Relaxed structures: CdHfO3

One point defect at a time was put into CdHfO3: O vacancy (2-fold site); Hf-on-Cd antisite; Cd interstitial. The perfect cell has 30 atoms. Its lattice was held, and the atoms relaxed.

CdHfO3 (R32), relaxed in PBE (VASP):
{"group": "R32", "cell": {"a": 5.628, "c": 14.788}, "sites": [["Cd", "6c", 0, 0, 0.1136], ["Hf", "6c", 0, 0, 0.3956], ["O", "9d", 0, 0.6547, 0], ["O", "9e", 0, 0.268, 0.5]]}

A neutral O vacancy (2-fold site) in CdHfO3 (R32), 30-atom cell, relaxed in PBE (VASP):
{"group": "C2", "cell": {"a": 9.748, "b": 5.628, "c": 14.788, "beta": 90.0}, "sites": [["Cd", "4c", 0.0199, 0.346, 0.4065], ["Cd", "4c", 0.1558, 0.8392, 0.7158], ["Cd", "4c", 0.167, 0.8487, 0.947], ["Hf", "4c", 0.0009, 0.3473, 0.1037], ["Hf", "4c", 0.1662, 0.8409, 0.2217], ["Hf", "4c", 0.1951, 0.8175, 0.4231], ["O", "2a", 0, 0.0823, 0], ["O", "4c", 0.0007, 0.6823, 0.1633], ["O", "4c", 0.0442, 0.9684, 0.3384], ["O", "4c", 0.1337, 0.484, 0.0012], ["O", "4c", 0.1594, 0.1709, 0.1655], ["O", "4c", 0.1661, 0.5574, 0.3181], ["O", "4c", 0.1681, 0.1919, 0.8387], ["O", "4c", 0.1848, 0.4597, 0.6715], ["O", "4c", 0.188, 0.0654, 0.518]]}

A neutral Hf-on-Cd antisite in CdHfO3 (R32), 30-atom cell, relaxed in PBE (VASP):
30
Lattice="3.9046 2.9172 -2.814 0 0 5.628 8.8506 -11.8466 0" pbc="T T T"
O 4.405 0.381 -1.438
O 6.66 -1.421 -1.066
O 4.436 -3.083 -0.537
Cd 7.541 -10.094 0
Hf 5.397 -7.224 0
Cd 9.381 -7.127 0
Hf 3.59 -4.805 0
Cd 7.082 -4.05 0
Hf 4.986 -1.245 0
Hf 0.829 -1.11 0
Hf 3.123 1.249 0
O 2.797 -0.82 0.28
O 5.523 -5.288 0.885
O 4.793 0.671 1.158
O 8.828 -8.931 1.307
O 5.915 -1.978 1.603
O 6.092 -8.017 1.763
O 0.053 -0.022 1.799
O 2.674 1.937 1.94
O 8.675 -6.087 2.004
Hf 9.608 -10.146 2.814
Hf 7.782 -7.701 2.814
Cd 5.081 -4.086 2.814
Cd 3.274 -1.667 2.814
O 7.659 -9.804 3.479
O 7.3 -3.961 3.462
O 9.751 -8.242 3.656
O 4.624 -5.96 4.094
O 7.216 -7.177 4.675
O 1.266 0.884 4.704

A neutral Cd interstitial in CdHfO3 (R32), 30-atom cell, relaxed in PBE (VASP):
31
Lattice="3.9046 2.9172 -2.814 0 0 5.628 8.8506 -11.8466 0" pbc="T T T"
O 7.158 -3.616 -1.976
O 4.093 -0.14 -1.479
O 10.608 -10.323 -1.296
O 12.624 -8.817 -0.157
Cd 8.64 -11.564 0
Cd 6.948 -9.3 0
Cd 10.191 -8.211 0
Hf 5.162 -6.909 0
Cd 7.578 -4.714 0
Hf 3.418 -4.575 0
Cd 1.39 -1.86 0
Hf 5.058 -1.342 0
Hf 3.216 1.124 0
O 5.402 -4.928 0.71
O 5.184 0.675 0.693
O 3.132 -0.858 0.786
O 8.512 -8.607 1.325
O 8.143 -2.88 1.266
O 10.826 -10.16 1.453
O 5.835 -7.636 1.773
O 2.898 -3.864 1.832
O 5.521 -1.904 1.906
O 8.384 -5.731 2.017
Hf 9.431 -9.908 2.814
Hf 7.571 -7.419 2.814
Cd 5.218 -4.27 2.814
Cd 3.234 -1.615 2.814
O 7.427 -9.417 3.521
O 9.493 -7.874 3.596
O 6.94 -6.81 4.651
O 4.158 -2.922 4.704
